Relaxed structures: W3MoO12

Biaxial strain was applied to W3MoO12 in the (110) plane. Positive strain is tensile. The atoms and the rest of the lattice relaxed, so that the only stress is the imposed one.

W3MoO12 (P4/mmm), unstable to distortion according to a learned potential, relaxed in r2SCAN (VASP):
{"group": "P4/mmm", "cell": {"a": 7.609, "c": 3.804}, "sites": [["Mo", "1c", 0.5, 0.5, 0], ["O", "1b", 0, 0, 0.5], ["O", "1d", 0.5, 0.5, 0.5], ["O", "2e", 0, 0.5, 0.5], ["O", "4l", 0, 0.25, 0], ["O", "4n", 0.2506, 0.5, 0], ["W", "1a", 0, 0, 0], ["W", "2f", 0, 0.5, 0]]}

W3MoO12 (P4/mmm), -2.4% biaxial strain in the (110) plane, relaxed in r2SCAN (VASP):
{"group": "Cmmm", "cell": {"a": 10.502, "b": 10.965, "c": 3.713}, "sites": [["Mo", "2b", 0, 0.5, 0], ["O", "2c", 0, 0.5, 0.5], ["O", "2d", 0, 0, 0.5], ["O", "4f", 0.25, 0.25, 0.5], ["O", "8p", 0.1247, 0.3753, 0], ["O", "8p", 0.125, 0.125, 0], ["W", "2a", 0, 0, 0], ["W", "4e", 0.25, 0.25, 0]]}

W3MoO12 (P4/mmm), -2.4% biaxial strain in the (110) plane, relaxed in PBEsol (VASP):
{"group": "Cmmm", "cell": {"a": 10.5, "b": 10.963, "c": 3.713}, "sites": [["Mo", "2b", 0, 0.5, 0], ["O", "2c", 0, 0.5, 0.5], ["O", "2d", 0, 0, 0.5], ["O", "4f", 0.25, 0.25, 0.5], ["O", "8p", 0.1246, 0.3754, 0], ["O", "8p", 0.125, 0.125, 0], ["W", "2a", 0, 0, 0], ["W", "4e", 0.25, 0.25, 0]]}

W3MoO12 (P4/mmm), -1.2% biaxial strain in the (110) plane, relaxed in r2SCAN (VASP):
{"group": "Cmmm", "cell": {"a": 10.631, "b": 10.862, "c": 3.759}, "sites": [["Mo", "2b", 0, 0.5, 0], ["O", "2c", 0, 0.5, 0.5], ["O", "2d", 0, 0, 0.5], ["O", "4f", 0.25, 0.25, 0.5], ["O", "8p", 0.1247, 0.3753, 0], ["O", "8p", 0.125, 0.125, 0], ["W", "2a", 0, 0, 0], ["W", "4e", 0.25, 0.25, 0]]}

W3MoO12 (P4/mmm), -1.2% biaxial strain in the (110) plane, relaxed in PBEsol (VASP):
{"group": "Cmmm", "cell": {"a": 10.629, "b": 10.86, "c": 3.758}, "sites": [["Mo", "2b", 0, 0.5, 0], ["O", "2c", 0, 0.5, 0.5], ["O", "2d", 0, 0, 0.5], ["O", "4f", 0.25, 0.25, 0.5], ["O", "8p", 0.1246, 0.3753, 0], ["O", "8p", 0.125, 0.125, 0], ["W", "2a", 0, 0, 0], ["W", "4e", 0.25, 0.25, 0]]}

W3MoO12 (P4/mmm), +1.2% biaxial strain in the (110) plane, relaxed in r2SCAN (VASP):
{"group": "Cmmm", "cell": {"a": 10.661, "b": 10.89, "c": 3.85}, "sites": [["Mo", "2b", 0, 0.5, 0], ["O", "2c", 0, 0.5, 0.5], ["O", "2d", 0, 0, 0.5], ["O", "4f", 0.25, 0.25, 0.5], ["O", "8p", 0.1247, 0.3753, 0], ["O", "8p", 0.125, 0.125, 0], ["W", "2a", 0, 0, 0], ["W", "4e", 0.25, 0.25, 0]]}

W3MoO12 (P4/mmm), +1.2% biaxial strain in the (110) plane, relaxed in PBEsol (VASP):
{"group": "Cmmm", "cell": {"a": 10.659, "b": 10.888, "c": 3.85}, "sites": [["Mo", "2b", 0, 0.5, 0], ["O", "2c", 0, 0.5, 0.5], ["O", "2d", 0, 0, 0.5], ["O", "4f", 0.25, 0.25, 0.5], ["O", "8p", 0.1247, 0.3753, 0], ["O", "8p", 0.125, 0.125, 0], ["W", "2a", 0, 0, 0], ["W", "4e", 0.25, 0.25, 0]]}

W3MoO12 (P4/mmm), +2.4% biaxial strain in the (110) plane, relaxed in r2SCAN (VASP):
{"group": "Cmmm", "cell": {"a": 10.563, "b": 11.019, "c": 3.896}, "sites": [["Mo", "2b", 0, 0.5, 0], ["O", "2c", 0, 0.5, 0.5], ["O", "2d", 0, 0, 0.5], ["O", "4f", 0.25, 0.25, 0.5], ["O", "8p", 0.1247, 0.3752, 0], ["O", "8p", 0.125, 0.125, 0], ["W", "2a", 0, 0, 0], ["W", "4e", 0.25, 0.25, 0]]}

W3MoO12 (P4/mmm), +2.4% biaxial strain in the (110) plane, relaxed in PBEsol (VASP):
{"group": "Cmmm", "cell": {"a": 10.561, "b": 11.017, "c": 3.895}, "sites": [["Mo", "2b", 0, 0.5, 0], ["O", "2c", 0, 0.5, 0.5], ["O", "2d", 0, 0, 0.5], ["O", "4f", 0.25, 0.25, 0.5], ["O", "8p", 0.1247, 0.3753, 0], ["O", "8p", 0.125, 0.125, 0], ["W", "2a", 0, 0, 0], ["W", "4e", 0.25, 0.25, 0]]}

W3MoO12 (P4/mmm), +2.4% biaxial strain in the (110) plane, other dimensions held, relaxed in r2SCAN (VASP):
{"group": "Cmmm", "cell": {"a": 10.761, "b": 11.019, "c": 3.896}, "sites": [["Mo", "2b", 0, 0.5, 0], ["O", "2c", 0, 0.5, 0.5], ["O", "2d", 0, 0, 0.5], ["O", "4f", 0.25, 0.25, 0.5], ["O", "8p", 0.1248, 0.3752, 0], ["O", "8p", 0.125, 0.125, 0], ["W", "2a", 0, 0, 0], ["W", "4e", 0.25, 0.25, 0]]}

W3MoO12 (P4/mmm), +2.4% biaxial strain in the (110) plane, other dimensions held, relaxed in PBEsol (VASP):
{"group": "Cmmm", "cell": {"a": 10.759, "b": 11.017, "c": 3.895}, "sites": [["Mo", "2b", 0, 0.5, 0], ["O", "2c", 0, 0.5, 0.5], ["O", "2d", 0, 0, 0.5], ["O", "4f", 0.25, 0.25, 0.5], ["O", "8p", 0.1247, 0.3752, 0], ["O", "8p", 0.125, 0.125, 0], ["W", "2a", 0, 0, 0], ["W", "4e", 0.25, 0.25, 0]]}
